Orthorhombic Y3In4AlN8 from first principles

Y3In4AlN8 was derived from Sc3In4AlN8 (C222; itself made from ScN by substitution) by replacing Sc by Y.

Method
We optimised the atoms and lattice with plane-wave PBEsol in VASP, keeping the symmetry. We then ran the hybrid PBE0 (VASP) on the result. For comparison we relaxed it with the machine-learned potential PET-MAD-S 1.6+D3(BJ).

Computing times, on virtual CPUs of a shared server
Method | k-points | One run
PBEsol (VASP) | 5×5×4 | 3 min on 4 CPUs
LAK (VASP) | 5×5×4 | 7.4 min on 4 CPUs
PBE0 (VASP) | 3×3×2 | 10 min on 12 CPUs
PET-MAD-S 1.6+D3(BJ) | n/a | under 1 s on 1 CPU
One run is the wall time to compute the 16-atom cell from scratch, at fixed geometry with those k-points, plus any analysis of its bands, orbitals and charges, which differs between methods.

Properties
Property | Method and value
Band gap (eV) | PBEsol gives 0.90, PBE0 gives 2.57
Formation energy (eV/atom) | PBEsol gives −0.735, PET-MAD-S 1.6+D3(BJ) gives −0.901
Volume per atom (Å³) | PBEsol gives 12.75, PET-MAD-S 1.6+D3(BJ) gives 12.68
Bulk modulus (GPa) | PET-MAD-S 1.6+D3(BJ) gives 174
Harmonic-mean electron mass (m_e) | PBEsol gives 0.164

In PBEsol the gap is direct; the valence edge is mainly N p; the conduction edge is mainly In s and N s.

Stability
At 0 K, PET-MAD-S 1.6+D3(BJ) finds no imaginary vibration at the zone centre.

Structure
The crystal is orthorhombic (C222). Its primitive cell in POSCAR format:
Y3In4AlN8
1.0
3.3201 -4.612 0
3.3201 4.612 0
0 0 6.6636
N Al Y In
8 1 3 4
Direct
0.7277 0.2723 0.5
0.7496 0.2504 0
0.2537 0.2634 0.266
0.7463 0.7366 0.266
0.2723 0.7277 0.5
0.2634 0.2537 0.734
0.7366 0.7463 0.734
0.2504 0.7496 0
0.5 0.5 0.5
0 0 0
0 0.5 0.7391
0.5 0 0.2609
0 0 0.5
0.5 0 0.7451
0.5 0.5 0
0 0.5 0.2549